AgAuCu4 (C2/m)

AgAuCu4 was modelled from AuCu2 (Cmcm) by making a 2 + 2 superlattice of Au and Ag (001) planes.

The geometry is from r2SCAN (VASP, 500 eV cutoff) under symmetry constraints. Values from the machine-learned potential MACE-MPA-0 follow a separate relaxation.

Computing times, on virtual CPUs of a shared Intel Xeon server
Method | k-points | One run
r2SCAN (VASP) | 9×9×4 | not given
r2SCAN (GPAW) | 9×9×4 | 18 min on 8 CPUs
MACE-MPA-0 | n/a | under 1 s on 1 CPU
One run is the wall time to compute the 12-atom cell from scratch, at fixed geometry with those k-points, plus any analysis of its bands, orbitals and charges, which differs between methods.

The density of states is a broadened average over interpolated bands, and can be 20% or more from the value at the Fermi level itself. The k-mesh alone can make changes of about 3% in the density of states, so its trend here is hardly resolved.

The crystal is monoclinic, C2/m (No. 12), with a = 11.571 Å, b = 3.678 Å, c = 7.632 Å, β = 90.0°. Its sites are Cu 4i (0.0920, 0, 0.625), 4i (0.0895, 0, 0.125), 4i (0.2512, 0, 0.375), 4i (0.7478, 0, 0.125); Ag 4i (0.5875, 0, 0.376); Au 4i (0.4107, 0, 0.126).

Formation energy (eV/atom): r2SCAN gives 0.025, MACE-MPA-0 gives 0.026
Volume per atom (Å³): r2SCAN gives 13.53, MACE-MPA-0 gives 14.11
Bulk modulus (GPa): MACE-MPA-0 gives 121
Density of states within 0.4 eV of E_F (states/eV per atom): r2SCAN gives 0.27

It has no band gap in r2SCAN.

At 0 K, MACE-MPA-0 finds no imaginary vibration in a supercell of 48 atoms. In r2SCAN it is unstable against its elements.